Relaxed structures: NaNbO3

One point defect at a time was put into NaNbO3: Nb-on-Na antisite; Nb vacancy; O interstitial. The perfect cell has 40 atoms. Its lattice was held, and the atoms relaxed.

NaNbO3 (R-3), relaxed in PBEsol (Quantum ESPRESSO):
{"group": "R-3", "cell": {"a": 5.327, "c": 15.581}, "sites": [["Na", "6c", 0, 0, 0.3586], ["Nb", "6c", 0, 0, 0.1491], ["O", "18f", 0.0117, 0.6132, 0.428]]}

A neutral Nb-on-Na antisite in NaNbO3 (R-3), 40-atom cell, spin-polarized, relaxed in PBEsol (Quantum ESPRESSO):
{"group": "R3", "cell": {"a": 10.655, "c": 15.581}, "sites": [["Na", "3a", 0, 0, 0.3641], ["Na", "9b", 0.0022, 0.502, 0.6435], ["Na", "9b", 0.1743, 0.8245, 0.6902], ["Nb", "3a", 0, 0, 0.1566], ["Nb", "3a", 0, 0, 0.6547], ["Nb", "3a", 0, 0, 0.8327], ["Nb", "9b", 0.1665, 0.337, 0.4812], ["Nb", "9b", 0.1669, 0.3373, 0.1877], ["O", "9b", 0.0048, 0.8295, 0.5757], ["O", "9b", 0.0101, 0.3161, 0.5705], ["O", "9b", 0.0299, 0.8642, 0.2443], ["O", "9b", 0.0305, 0.675, 0.1014], ["O", "9b", 0.0316, 0.1712, 0.1005], ["O", "9b", 0.1433, 0.4664, 0.0972], ["O", "9b", 0.1699, 0.1352, 0.8988], ["O", "9b", 0.1705, 0.0392, 0.7395]]}

A neutral Nb vacancy in NaNbO3 (R-3), 40-atom cell, spin-polarized, relaxed in PBEsol (Quantum ESPRESSO):
{"group": "R3", "cell": {"a": 10.655, "c": 15.581}, "sites": [["Na", "3a", 0, 0, 0.3574], ["Na", "3a", 0, 0, 0.6589], ["Na", "9b", 0.1635, 0.8252, 0.6952], ["Na", "9b", 0.1651, 0.3431, 0.977], ["Nb", "3a", 0, 0, 0.1485], ["Nb", "9b", 0.1571, 0.3374, 0.4766], ["Nb", "9b", 0.1639, 0.8295, 0.1853], ["O", "9b", 0.0043, 0.8053, 0.5793], ["O", "9b", 0.0058, 0.312, 0.568], ["O", "9b", 0.0273, 0.8678, 0.2389], ["O", "9b", 0.0348, 0.672, 0.0962], ["O", "9b", 0.0364, 0.1734, 0.0937], ["O", "9b", 0.1368, 0.6954, 0.5699], ["O", "9b", 0.1571, 0.4739, 0.0972], ["O", "9b", 0.1779, 0.4878, 0.4176]]}

A neutral O interstitial in NaNbO3 (R-3), 40-atom cell, relaxed in PBEsol (Quantum ESPRESSO):
41
Lattice="0 -6.1517 -5.1938 -5.3275 3.0758 -5.1938 5.3275 3.0758 -5.1938" pbc="T T T"
Nb -0.023 -0.016 -13.241
O -0.575 -1.479 -11.849
O 1.555 0.206 -11.847
O -1.025 1.219 -11.841
Na 2.616 -1.595 -10.76
Na -0.025 3.088 -10.77
Na -2.596 -1.369 -10.672
Na -0.006 0.054 -9.966
O 3.628 -2.806 -8.888
O -1.701 -2.716 -8.91
O -4.27 -1.776 -8.876
O 1.069 -1.765 -8.907
O 3.216 -0.074 -8.869
O 1.008 1.839 -8.883
O -1.507 2.706 -8.93
O 0.551 4.547 -8.892
O -2.105 -0.021 -8.848
Nb -0.031 -3.051 -8.078
Nb -2.698 1.53 -7.962
Nb 2.628 1.493 -7.98
Nb -2.692 -1.564 -7.483
Nb 2.646 -1.562 -7.505
Nb -0.054 3.067 -7.516
O -3.43 3.536 -7.156
O -0.628 -4.563 -6.689
O 1.524 -2.825 -6.668
O -1.02 -1.856 -6.644
O -3.238 0.004 -6.607
O 2.054 0.024 -6.632
O -1.196 1.849 -6.582
O 4.154 1.804 -6.633
O 1.589 2.722 -6.624
O -3.889 2.443 -6.331
Na -0.052 0.005 -5.615
Na -0.04 -3.087 -4.789
Na 2.63 1.466 -4.727
Na -2.616 1.512 -4.642
O 0.413 1.534 -3.821
O -1.594 -0.264 -3.686
O 0.962 -1.263 -3.638
Nb -0.102 0.024 -2.39
